Ti3Pt2NiSi3 (Cc)

Ti3Pt2NiSi3 was built from Ti3Pt2NiSi3 (Imm2; itself made from TiPtSi by substitution) by rearranging the Ni and Pt atoms into a pattern of space group Cc.

Method
The geometry is from HSE06 (VASP, 450 eV cutoff) under symmetry constraints. Values from r2SCAN (VASP) and the machine-learned potential SevenNet-l3i5 follow a separate relaxation.

Computing times, on virtual CPUs of a shared Intel Xeon server
Method | k-points | One run
HSE06 (VASP) | 2×2×2 | 13 min on 16 CPUs
r2SCAN (VASP) | 4×4×3 | 4.4 min on 12 CPUs
revTPSS (VASP) | 4×4×3 | 12 min on 4 CPUs
SCAN+rVV10 (VASP) | 4×4×3 | 13 min on 4 CPUs
SevenNet-l3i5 | n/a | 1 s on 1 CPU
One run is the wall time to compute the 18-atom cell from scratch, at fixed geometry with those k-points, plus any analysis of its bands, orbitals and charges, which differs between methods. Semilocal runs correct the energies, forces and stresses of HSE06 (VASP) for a coarse k-mesh, and a single run's time leaves them out.

The properties listed below are for a state with no moment on Ni. Spin-orbit coupling is left out of the properties listed below, though the crystal holds Pt. The HSE06 k-mesh is coarse, which can put its gap about 0.05 eV off.

Properties
Property | HSE06 | r2SCAN | SevenNet-l3i5
Band gap (eV) | 1.34 | 0.99 | n/a
Formation energy (eV/atom) | −1.003 | −0.963 | −0.922
Volume per atom (Å³) | 15.80 | 16.00 | 16.13
Bulk modulus (GPa) | n/a | n/a | 169

In HSE06 the gap is indirect; the valence edge is mainly Ti d; the conduction edge is mainly Ti d and Ni d. The hybrid DD-RSH-CAM in the program VASP has no result, as it failed a test of convergence.

Stability
At 0 K, SevenNet-l3i5 finds no imaginary vibration at the zone centre.

Structure
The crystal is monoclinic (Cc). Its primitive cell in POSCAR format:
Ti3Pt2NiSi3
1.0
-2.0319 6.096 2.8691
-2.0319 -6.096 2.8691
4.0657 0 5.7396
Si Ti Ni Pt
6 6 2 4
Direct
0.1664 0.8465 0.4997
0.6578 0.3331 0.0045
0.8371 0.1724 0.5038
0.3312 0.6782 0.0038
0.0054 0.0075 0.9997
0.4919 0.4989 0.5045
0.4012 0.0875 0.7617
0.9295 0.6033 0.2474
0.5698 0.9247 0.2476
0.0836 0.4109 0.7476
0.7622 0.7706 0.7474
0.2464 0.2423 0.2617
0.1254 0.1303 0.6272
0.2892 0.9666 0.1272
0.6231 0.631 0.1276
0.7899 0.4642 0.6276
0.4558 0.7992 0.6275
0.9581 0.2969 0.1275